Crystal record: VFeIrGe (F-43m)

This crystal was derived from VFeCoGe (F-43m) by replacing Co by Ir.

Quantum ESPRESSO relaxed the cell in PBE, with GBRV 1.5 ultrasoft PBE pseudopotentials, cutoffs of 45 Ry for the orbitals and 360 Ry for the density, and Gaussian smearing of 0.1 eV. That geometry also served for SCAN (GPAW) and all-electron LDA (FLEUR). A copy was also relaxed with the machine-learned potential SevenNet-l3i5.

Computing times, on virtual CPUs of a shared server
Method | k-points | One run
PBE (Quantum ESPRESSO) | 11×11×11 | 96 s on 4 CPUs
LDA (FLEUR) | 11×11×11 | not given
SCAN (GPAW) | 11×11×11 | not given
SevenNet-l3i5 | n/a | under 1 s on 1 CPU
One run is the wall time to compute the 4-atom cell from scratch, at fixed geometry with those k-points, plus any analysis of its bands, orbitals and charges, which differs between methods.

A machine-learned potential finds that this structure, once disturbed, distorts and gains at least 8 meV per atom. The density of states is a broadened average over interpolated bands, and can be 20% or more from the value at the Fermi level itself. The Fermi velocity is from interpolated bands, which at times puts it 10 to 20% too low. Bulk VFeIrGe was computed with parallel spins. At its relaxed geometry under PBE, one antiparallel start ends about 45 meV per magnetic atom lower, so the moment, gap and stability given are not the ground state's.

Cubic, F-43m (No. 216), with a = 5.974 Å
V 4b (0, 0, 1/2)
Fe 4d (1/4, 1/4, 3/4)
Ir 4c (1/4, 1/4, 1/4)
Ge 4a (0, 0, 0)

Property | PBE | SevenNet-l3i5 | SCAN | LDA
Formation energy (eV/atom) | −0.196 | −0.232 | n/a | n/a
Spin moment per atom (μB) | 0.48 | n/a | 0.50 | 0.46
Volume per atom (Å³) | 13.33 | 13.23 | n/a | n/a
Bulk modulus (GPa) | n/a | 197 | n/a | n/a
Density of states at E_F (states/eV per atom) | 0.78 | n/a | 0.32 | 0.93
Mean Fermi velocity (10⁵ m/s) | 1.9 | n/a | 2.2 | 1.8

It has no band gap in PBE, and the states at the Fermi level are mainly V d and Fe d.

At 0 K, SevenNet-l3i5 finds it unstable, with imaginary vibration in a supercell of 32 atoms (down to 56i cm⁻¹).